Orthorhombic Al4GeO4 from first principles

Al4GeO4 was modelled from Al4CO4 (Cmc21) by replacing C by Ge.

Structure relaxed by HSE06 in the program VASP. Relaxed separately: r2SCAN (VASP) and the machine-learned potential SevenNet-l3i5.

Computing times, on virtual CPUs of a shared Intel Xeon server
Method | k-points | One run
HSE06 (VASP) | 3×3×2 | not given
r2SCAN (VASP) | 4×4×2 | not given
SCAN (GPAW) | 4×4×2 | 13 min on 6 CPUs
TASK (VASP) | 4×4×2 | not given
r2SCANh (VASP) | 2×2×1 | not given
HSE06+BSE (VASP) | 5×5×3 | not given
SevenNet-l3i5 | n/a | 1 s on 1 CPU
One run is the wall time to compute the 18-atom cell from scratch, at fixed geometry with those k-points, plus any analysis of its bands, orbitals and charges, which differs between methods. Semilocal runs correct the energies, forces and stresses of HSE06 (VASP) for a coarse k-mesh, and a single run's time leaves them out. The time of a method with +BSE in its name includes its semilocal bands and screening, but not the run whose gap it borrows.

Optical values are for the mean permittivity over polarisations, from direct transitions, broadened by 0.1 eV or more, and lack excitons, local fields and phonons. They have a k-mesh of their own (8×8×4), which can leave them a few per cent off. For HSE06 they come from its own bands, often on a coarser mesh. The onset of absorption is not the band gap. In tests on known crystals, it was typically 23% too low in PBEsol and 8% too low in r2SCAN, but 9% too high with the hybrid HSE06. In tests on transparent crystals, the index at 589 nm was typically 11% too high in PBEsol and 6% too high in r2SCAN, and 3 or 4% off with the hybrid HSE06. The HSE06 k-mesh is coarse, which can put its gap about 0.1 eV off.

The crystal is orthorhombic (Cmc21). Its primitive cell in extended XYZ format, in Å:
18
Lattice="3.1031 -4.5271 0 3.1031 4.5271 0 0 0 9.9932" pbc="T T T"
Ge 3.103 -2.593 6.773
Ge 3.103 2.593 1.776
O 3.103 -2.581 3.634
O 3.103 2.581 8.63
O 3.103 -0.668 2.035
O 3.103 0.668 7.032
O 1.61 0.329 9.548
O 4.596 -0.329 4.551
O 4.596 0.329 9.548
O 1.61 -0.329 4.551
Al 3.103 -3.96 4.798
Al 3.103 3.96 9.795
Al 3.103 -0.455 5.674
Al 3.103 0.455 0.677
Al 4.378 -1.404 3.083
Al 1.828 1.404 8.079
Al 1.828 -1.404 3.083
Al 4.378 1.404 8.079

At 0 K, SevenNet-l3i5 finds no imaginary vibration in a supercell of 72 atoms.

Property | HSE06 | r2SCAN | SevenNet-l3i5
Band gap (eV) | 3.54 | 3.05 | n/a
Formation energy (eV/atom) | −2.226 | −2.340 | −2.056
Volume per atom (Å³) | 15.60 | 15.49 | 16.08
Onset of strong absorption (10 per μm), in eV | 4.63 | 4.11 | n/a
Reflectance at 589 nm (%) | 11.1 | 12.8 | n/a
Refractive index at 589 nm | 2.00 | 2.11 | n/a

In HSE06 the valence edge is mainly Ge p and O p; the conduction edge is mainly Al s, O s and Ge s. TASK in the program VASP disagrees on the band gap, giving 4.52 eV. Excitons were added by the Bethe-Salpeter equation (HSE06+BSE, in VASP), on r2SCAN bands moved rigidly to the gap of HSE06. The equation's k-mesh and limited bands can put its refractive index 5% off, or 10% near the absorption edge. HSE06's gap is often 1 to 3 eV too narrow in a wide-gap crystal, and about 1 eV in a thin film, which puts the excitons too low by as much, and an index up to 15% too high. In HSE06+BSE, the mean refractive index at 589 nm is 2.17.